Crystal record: RuMn3Se8 (R-3)

This crystal was built from RuMn3Te8 (R-3; itself made from MnTe2 by substitution) by replacing Te by Se.

How was it computed?
The geometry is from PBEsol (Quantum ESPRESSO, 40 Ry cutoff) under symmetry constraints. Single-point runs followed with r2SCAN (VASP). Values from the machine-learned potential PET-OMat-S follow a separate relaxation.

Computing times, on virtual CPUs of a shared server
Method | k-points | One run
PBEsol (Quantum ESPRESSO) | 5×5×5 | 3.3 min on 8 CPUs
r2SCAN (VASP) | 5×5×5 | not given
PET-OMat-S | n/a | under 1 s on 1 CPU
One run is the wall time to compute the 12-atom cell from scratch, at fixed geometry with those k-points, plus any analysis of its bands, orbitals and charges, which differs between methods.

The formation energy's elemental references include antiferromagnetic fcc Mn. The spins were started parallel, and another order may lie lower.

Where are the atoms?
The crystal is trigonal (R-3). Its primitive cell in POSCAR format:
RuMn3Se8
1.0
4.1175 2.3772 3.368
-4.1175 2.3772 3.368
0 -4.7545 3.368
Mn Ru Se
3 1 8
Direct
0.5 0 0
0 0.5 0
0 0 0.5
0.5 0.5 0.5
0.8795 0.3721 0.6288
0.6288 0.8795 0.3721
0.3721 0.6288 0.8795
0.1281 0.1281 0.1281
0.1205 0.6279 0.3712
0.3712 0.1205 0.6279
0.6279 0.3712 0.1205
0.8719 0.8719 0.8719

What does the calculation predict?
Property | PBEsol | PET-OMat-S | r2SCAN
Formation energy (eV/atom) | −0.392 | −0.373 | n/a
Spin moment per atom (μB) | 0.26 | n/a | 0.26
Volume per atom (Å³) | 16.48 | 16.80 | n/a
Bulk modulus (GPa) | n/a | 150 | n/a

It has no band gap in PBEsol, and the states at the Fermi level are mainly Mn d. Local-orbital PBE in the program CP2K has no result, as it didn't converge within the allowed steps.

What is known of its stability?
At 0 K, PET-OMat-S finds no imaginary vibration at the zone centre.